Trigonal CSi13 from first principles

This crystal was built from GeSi13 (R3m; itself made from Si by substitution) by replacing Ge by C.

Method
We optimised the atoms and lattice with plane-wave r2SCAN, keeping the symmetry. For comparison we relaxed it with PBEsol and the machine-learned potential PET-OMat-S.

Computing times, on virtual CPUs of a shared AMD EPYC server
Method | k-points | One run
r2SCAN | 9×9×9 | 2.5 min on 1 CPU
PBEsol | 9×9×9 | 60 s on 1 CPU
HSE06 | 9×9×9 | 73 s on 16 CPUs
PET-OMat-S | n/a | under 1 s on 1 CPU
One run is the wall time to compute the 14-atom cell from scratch, at fixed geometry with those k-points, plus any analysis of its bands, orbitals and charges, which differs between methods.

The formation energy's elemental references include diamond-cubic C. The hardness isn't simulated, but is estimated as 0.151 times the shear modulus, by Teter's empirical rule. In tests on known covalent crystals, that was typically within 20% of the measured hardness, and at times 50% off. It leaves out the hardening of real samples by alloying, dopants and other defects.

Properties
Property | r2SCAN | PBEsol | PET-OMat-S
Formation energy (eV/atom) | 0.143 | 0.144 | 0.135
Volume per atom (Å³) | 18.80 | 18.66 | 18.97
Bulk modulus (GPa) | n/a | 98 | 91
Vickers hardness estimate (GPa) | n/a | 8.9 | 9.0

It has no band gap in r2SCAN, and the states at the Fermi level are mainly Si p.

Stability
At 0 K, PBEsol finds no imaginary vibration at the zone centre. In r2SCAN it is unstable against its elements.

Structure
The crystal is trigonal (R3m). Its primitive cell in fractional coordinates:
a, b, c = 3.756, 3.756, 21.652 Å; α, β, γ = 94.98°, 90°, 120°
Si 0.0373 0.0747 0.112
Si 0.3579 0.7158 0.0737
Si 0.7532 0.5063 0.2595
Si 0.0737 0.1474 0.2212
Si 0.4694 0.9387 0.4081
Si 0.7895 0.579 0.3685
Si 0.1743 0.3485 0.5228
Si 0.8898 0.7797 0.6695
Si 0.2105 0.421 0.6315
Si 0.6057 0.2113 0.817
Si 0.9263 0.8525 0.7788
Si 0.3215 0.643 0.9645
Si 0.6421 0.2841 0.9262
C 0.4989 0.9978 0.4968